Relaxed structures: Y3PBi2

Films of Y3PBi2 with (10-10) faces were cut to different thicknesses. Each has the bulk's composition, and bare surfaces. Indices refer to the conventional cell of the ordered crystal (P-3m1). On the cubic axes of the simpler crystal in which P and Bi aren't told apart, (10-10) is of the type {211}. The in-plane lattice was held at the bulk's, and all atoms relaxed.

Y3PBi2 (P-3m1), relaxed in PBEsol (VASP):
{"group": "P-3m1", "cell": {"a": 4.203, "c": 10.669}, "sites": [["Bi", "2d", "1/3", "2/3", 0.1774], ["P", "1b", 0, 0, 0.5], ["Y", "1a", 0, 0, 0], ["Y", "2d", "1/3", "2/3", 0.6402]]}

The (10-10) surface of Y3PBi2 (P-3m1), 3.6 Å film, relaxed in PBEsol (VASP):
6
Lattice="4.2035 0 0 0 10.6685 0 0 0 15.4266" pbc="T T F"
Bi 0 1.093 5.738
Y 0 3.763 6.93
Y 2.102 0 7.713
P 2.102 5.334 7.713
Y 0 6.905 8.497
Bi 0 9.576 9.688

The (10-10) surface of Y3PBi2 (P-3m1), 7.3 Å film, relaxed in PBEsol (VASP):
12
Lattice="4.2035 0 0 0 10.6685 0 0 0 19.0666" pbc="T T F"
Bi 0 2.499 6.434
Y 0 5.759 6.713
Y 2.102 0.597 7.952
P 2.102 4.845 7.985
Bi 0 8.873 8.08
Y 0 3.628 9.442
Y 2.102 7.04 9.625
Bi 2.102 1.795 10.987
P 0 5.824 11.081
Y 0 10.072 11.114
Y 2.102 4.91 12.354
Bi 2.102 8.169 12.633

The (10-10) surface of Y3PBi2 (P-3m1), 10.9 Å film, relaxed in PBEsol (VASP):
18
Lattice="4.2035 0 0 0 10.6685 0 0 0 22.7065" pbc="T T F"
Bi 0 2.298 6.225
Y 0 6.453 6.903
Y 2.102 0.391 7.574
P 2.102 5.24 7.894
Bi 0 8.921 8.613
Y 0 3.728 9.06
Y 2.102 6.867 10.143
Bi 2.102 1.837 10.218
Y 0 0 11.353
P 0 5.334 11.353
Bi 2.102 8.832 12.488
Y 2.102 3.802 12.564
Y 0 6.94 13.646
Bi 0 1.748 14.094
P 2.102 5.428 14.813
Y 2.102 10.278 15.133
Y 0 4.215 15.804
Bi 0 8.371 16.481

The (10-10) surface of Y3PBi2 (P-3m1), 14.6 Å film, relaxed in PBEsol (VASP):
24
Lattice="4.2035 0 0 0 10.6685 0 0 0 26.3465" pbc="T T F"
Bi 0 2.575 6.221
Y 0 6.145 6.836
Y 2.102 0.47 7.51
P 2.102 5.186 8.052
Bi 0 8.863 8.385
Y 0 3.723 9.23
Bi 2.102 1.768 10.208
Y 2.102 6.938 10.182
Y 0 10.499 11.237
P 0 5.395 11.402
Y 2.102 3.847 12.577
Bi 2.102 8.819 12.643
Bi 0 1.85 13.704
Y 0 6.822 13.77
P 2.102 5.273 14.944
Y 2.102 0.17 15.11
Bi 0 8.9 16.139
Y 0 3.73 16.165
Y 2.102 6.946 17.116
Bi 2.102 1.806 17.962
P 0 5.483 18.294
Y 0 10.198 18.836
Y 2.102 4.524 19.511
Bi 2.102 8.094 20.126
